BiSbNb2O8 (Cm)

This crystal was built from BiNbO4 (Cmc21) by replacing 50% of the Bi by Sb in an ordered pattern.

Method
We optimised the atoms and lattice with plane-wave HSE06 in our DFT code, keeping the symmetry. For comparison we relaxed it with r2SCAN (our DFT code) and the machine-learned potential SevenNet-0.

Computing times, on virtual CPUs of a shared AMD EPYC server
Method | k-points | One run
HSE06 (our DFT code) | 4×3×4 | 83 s on 2 CPUs
r2SCAN (our DFT code) | 7×5×7 | 2.9 min on 1 CPU
MGGAC (VASP) | 7×5×7 | not given
mBJ (VASP) | 7×5×7 | not given
HISS (our DFT code) | 4×3×4 | 2.9 min on 1 CPU
SevenNet-0 | n/a | under 1 s on 1 CPU
One run is the wall time to compute the 12-atom cell from scratch, at fixed geometry with those k-points, plus any analysis of its bands, orbitals and charges, which differs between methods. Semilocal runs correct the energies, forces and stresses of HSE06 (our DFT code) and HISS (our DFT code) for a coarse k-mesh, and a single run's time leaves them out.

A machine-learned potential finds that this structure, once disturbed, distorts and gains at least 8 meV per atom. Spin-orbit coupling is left out of the properties listed below, though the crystal holds Bi and Sb. The HSE06 k-mesh is coarse, which can put its gap about 0.05 eV off.

Properties
Band gap (eV): HSE06 gives 3.30, r2SCAN gives 2.35
Formation energy (eV/atom): HSE06 gives −2.099, r2SCAN gives −2.247, SevenNet-0 gives −2.073
Volume per atom (Å³): HSE06 gives 14.13, r2SCAN gives 13.94, SevenNet-0 gives 14.77

In HSE06 the gap is indirect.

Stability
At 0 K, HSE06 finds no imaginary vibration at the zone centre, though PBEsol in our DFT code finds it unstable, with imaginary vibration at the zone centre (down to 63i cm⁻¹).

Structure
The crystal is monoclinic (Cm). Its primitive cell in extended XYZ format, in Å:
12
Lattice="3.9022 0 0 0 -0.0456 5.8101 1.9511 -7.4807 0.0682" pbc="T T T"
O 1.951 -5.965 0.772
O 3.902 -1.471 3.49
O 1.951 -2.77 4.649
O 3.902 -4.731 1.838
O 1.951 -2.897 1.932
O 3.902 -4.719 4.966
O 3.902 -7.461 4.767
O 1.951 -0.13 1.756
Nb 1.951 -1.344 3.12
Nb 3.902 -6.164 0.279
Sb 1.951 -4.78 2.642
Bi 3.902 -2.73 5.67

Nb has 6 O at 1.82 to 2.12 Å; Bi has 3 O at 2.11 to 2.20 Å; Sb has 4 O at 2.01 to 2.21 Å.